Relaxed structures: CoAsS

Films of CoAsS with (010) faces were cut to different thicknesses. Each has the bulk's composition, and bare surfaces. The in-plane lattice was held at the bulk's, and all atoms relaxed.

The (010) surface of CoAsS (Pmn21), 4.5 Å film, relaxed in r2SCAN:
6
Lattice="5.5462 0 0 0 3.4668 0 0 0 17.1782" pbc="T T F"
As 3.549 2.6 6.56
Co 5.476 2.6 7.759
S 2.101 2.6 8.345
S 4.874 0.867 8.833
Co 2.703 0.867 9.419
As 0.776 0.867 10.618

The (010) surface of CoAsS (Pmn21), 4.5 Å film, relaxed in PBEsol:
6
Lattice="5.4918 0 0 0 3.4399 0 0 0 17.1782" pbc="T T F"
As 3.526 2.58 6.578
Co 5.432 2.58 7.77
S 2.059 2.58 8.365
S 4.805 0.86 8.813
Co 2.686 0.86 9.408
As 0.78 0.86 10.6

The (010) surface of CoAsS (Pmn21), 9.1 Å film, relaxed in r2SCAN:
12
Lattice="5.5462 0 0 0 3.4668 0 0 0 21.7067" pbc="T T F"
As 3.516 2.6 6.513
Co 5.466 2.6 7.71
S 2.092 2.6 8.29
S 4.87 0.867 8.754
Co 2.809 0.867 9.671
As 0.726 0.867 10.661
As 3.5 2.6 11.045
Co 0.036 2.6 12.035
S 2.097 2.6 12.953
S 4.865 0.867 13.416
Co 2.693 0.867 13.997
As 0.743 0.867 15.194

The (010) surface of CoAsS (Pmn21), 9.1 Å film, relaxed in PBEsol:
12
Lattice="5.4918 0 0 0 3.4399 0 0 0 21.7067" pbc="T T F"
As 3.506 2.58 6.553
Co 5.43 2.58 7.751
S 2.061 2.58 8.338
S 4.794 0.86 8.759
Co 2.776 0.86 9.669
As 0.721 0.86 10.671
As 3.467 2.58 11.035
Co 0.03 2.58 12.038
S 2.049 2.58 12.948
S 4.807 0.86 13.369
Co 2.684 0.86 13.956
As 0.76 0.86 15.154

The (010) surface of CoAsS (Pmn21), 13.6 Å film, relaxed in r2SCAN:
18
Lattice="5.5462 0 0 0 3.4668 0 0 0 26.2352" pbc="T T F"
As 3.518 2.6 6.483
Co 5.463 2.6 7.689
S 2.089 2.6 8.255
S 4.862 0.867 8.732
Co 2.806 0.867 9.642
As 0.724 0.867 10.638
As 3.481 2.6 11.022
Co 0.02 2.6 12.021
S 2.096 2.6 12.89
S 4.869 0.867 13.345
Co 2.793 0.867 14.214
As 0.708 0.867 15.214
As 3.497 2.6 15.597
Co 0.033 2.6 16.593
S 2.088 2.6 17.503
S 4.863 0.867 17.98
Co 2.69 0.867 18.546
As 0.745 0.867 19.752

The (010) surface of CoAsS (Pmn21), 13.6 Å film, relaxed in PBEsol:
18
Lattice="5.4918 0 0 0 3.4399 0 0 0 26.2352" pbc="T T F"
As 3.516 2.58 6.549
Co 5.432 2.58 7.762
S 2.065 2.58 8.326
S 4.789 0.86 8.767
Co 2.776 0.86 9.668
As 0.722 0.86 10.678
As 3.45 2.58 11.037
Co 0.012 2.58 12.054
S 2.051 2.58 12.916
S 4.797 0.86 13.32
Co 2.758 0.86 14.181
As 0.704 0.86 15.198
As 3.468 2.58 15.557
Co 0.031 2.58 16.567
S 2.043 2.58 17.469
S 4.811 0.86 17.909
Co 2.686 0.86 18.473
As 0.77 0.86 19.686

The (010) surface of CoAsS (Pmn21), 18.1 Å film, relaxed in r2SCAN:
24
Lattice="5.5462 0 0 0 3.4668 0 0 0 30.7637" pbc="T T F"
As 3.516 2.6 6.454
Co 5.461 2.6 7.662
S 2.087 2.6 8.226
S 4.859 0.867 8.704
Co 2.804 0.867 9.614
As 0.721 0.867 10.61
As 3.48 2.6 10.993
Co 0.018 2.6 11.995
S 2.096 2.6 12.859
S 4.867 0.867 13.321
Co 2.794 0.867 14.187
As 0.71 0.867 15.19
As 3.483 2.6 15.574
Co 0.021 2.6 16.577
S 2.094 2.6 17.443
S 4.869 0.867 17.905
Co 2.791 0.867 18.768
As 0.707 0.867 19.771
As 3.494 2.6 20.153
Co 0.031 2.6 21.15
S 2.086 2.6 22.059
S 4.86 0.867 22.538
Co 2.688 0.867 23.102
As 0.743 0.867 24.309

The (010) surface of CoAsS (Pmn21), 18.1 Å film, relaxed in PBEsol:
24
Lattice="5.4918 0 0 0 3.4399 0 0 0 30.7637" pbc="T T F"
As 3.517 2.58 6.549
Co 5.433 2.58 7.764
S 2.066 2.58 8.326
S 4.789 0.86 8.767
Co 2.777 0.86 9.669
As 0.722 0.86 10.679
As 3.451 2.58 11.036
Co 0.013 2.58 12.059
S 2.053 2.58 12.911
S 4.796 0.86 13.325
Co 2.761 0.86 14.184
As 0.707 0.86 15.204
As 3.453 2.58 15.56
Co 0.015 2.58 16.58
S 2.05 2.58 17.439
S 4.799 0.86 17.852
Co 2.759 0.86 18.705
As 0.705 0.86 19.728
As 3.468 2.58 20.085
Co 0.031 2.58 21.095
S 2.043 2.58 21.997
S 4.812 0.86 22.438
Co 2.687 0.86 22.999
As 0.771 0.86 24.215
